Orthorhombic La2Pd5Pt7Sb2 from first principles

This crystal was built from LaPd6Bi (P4/mmm) by replacing Bi by Sb, then replacing 58.3% of the Pd by Pt in an ordered pattern.

Structure relaxed by r2SCAN in the program VASP. Relaxed separately: PBEsol (VASP) and the machine-learned potential PET-MAD-S 1.6.

Computing times, on virtual CPUs of a shared Intel Xeon server
Method | k-points | One run
r2SCAN (VASP) | 6×6×6 | not given
r2SCAN (GPAW) | 6×6×6 | 33 min on 8 CPUs
PBEsol (VASP) | 6×6×6 | not given
rSCAN (VASP) | 6×6×6 | not given
MS1 (VASP) | 6×6×6 | not given
PET-MAD-S 1.6 | n/a | under 1 s on 1 CPU
One run is the wall time to compute the 16-atom cell from scratch, at fixed geometry with those k-points, plus any analysis of its bands, orbitals and charges, which differs between methods.

The density of states is a broadened average over interpolated bands, and can be 20% or more from the value at the Fermi level itself.

The crystal is orthorhombic (Fmm2). Its primitive cell in extended XYZ format, in Å:
16
Lattice="-4.1371 4.1374 0 -4.1371 -4.1374 0 4.1371 0 8.2093" pbc="T T T"
Pd -2.069 2.057 8.207
Pd -2.069 -2.057 8.207
Pd -2.069 -2.034 4.101
Pd -2.069 2.034 4.101
Pd -2.069 0 2.172
Pt -4.137 -2.069 2.187
Pt -4.137 2.069 2.187
Pt 0 2.069 6.023
Pt 0 -2.069 6.023
Pt -6.206 0 2.201
Pt 2.069 0 6.002
Pt -2.069 0 6.041
La -0.01 0 0.007
La -4.127 0 0.007
Sb 0.002 0 4.104
Sb -4.139 0 4.104

At 0 K, PET-MAD-S 1.6 finds no imaginary vibration in a supercell of 64 atoms. Its r2SCAN energy of mixing from LaPd6Sb and LaPt6Sb in the P4/mmm structure is −22 meV/atom.

Property | Method and value
Formation energy (eV/atom) | r2SCAN gives −0.563, PBEsol gives −0.535, PET-MAD-S 1.6 gives −0.584
Volume per atom (Å³) | r2SCAN gives 17.56, PBEsol gives 17.08, PET-MAD-S 1.6 gives 17.62
Bulk modulus (GPa) | PET-MAD-S 1.6 gives 145
Density of states within 0.4 eV of E_F (states/eV per atom) | r2SCAN gives 0.34, PBEsol gives 0.36

It has no band gap in r2SCAN, and the states at the Fermi level are mainly Pt d and Pd d.